Relaxed structures: Li2HfWO6

A uniaxial stress strained Li2HfWO6 along [0001]. Positive strain is tensile. The atoms and the rest of the lattice relaxed, so that the only stress is the imposed one.

Li2HfWO6 (R3), -1.5% uniaxial strain along [0001], relaxed in PBE (VASP):
{"group": "R3", "cell": {"a": 5.231, "c": 13.731}, "sites": [["Hf", "3a", 0, 0, 0.5033], ["Li", "3a", 0, 0, 0.2186], ["Li", "3a", 0, 0, 0.728], ["O", "9b", 0.0254, 0.6402, 0.7645], ["O", "9b", 0.0477, 0.3394, 0.6022], ["W", "3a", 0, 0, 0.0064]]}

Li2HfWO6 (R3), -3% uniaxial strain along [0001], relaxed in PBE (VASP):
{"group": "R3", "cell": {"a": 5.256, "c": 13.522}, "sites": [["Hf", "3a", 0, 0, 0.503], ["Li", "3a", 0, 0, 0.2192], ["Li", "3a", 0, 0, 0.731], ["O", "9b", 0.0261, 0.7189, 0.0978], ["O", "9b", 0.048, 0.3401, 0.6013], ["W", "3a", 0, 0, 0.0059]]}

Li2HfWO6 (R3), -4.5% uniaxial strain along [0001], relaxed in PBE (VASP):
{"group": "R3", "cell": {"a": 5.282, "c": 13.313}, "sites": [["Hf", "3a", 0, 0, 0.5027], ["Li", "3a", 0, 0, 0.2201], ["Li", "3a", 0, 0, 0.7344], ["O", "9b", 0.0259, 0.7194, 0.0977], ["O", "9b", 0.0483, 0.3409, 0.6003], ["W", "3a", 0, 0, 0.0054]]}

Li2HfWO6 (R3), -4.5% uniaxial strain along [0001], other dimensions held, relaxed in PBE (VASP):
{"group": "R3", "cell": {"a": 5.207, "c": 13.313}, "sites": [["Hf", "3a", 0, 0, 0.4974], ["Li", "3a", 0, 0, 0.2705], ["Li", "3a", 0, 0, 0.7805], ["O", "9b", 0.0052, 0.3744, 0.732], ["O", "9b", 0.0469, 0.6855, 0.5683], ["W", "3a", 0, 0, 0.9942]]}
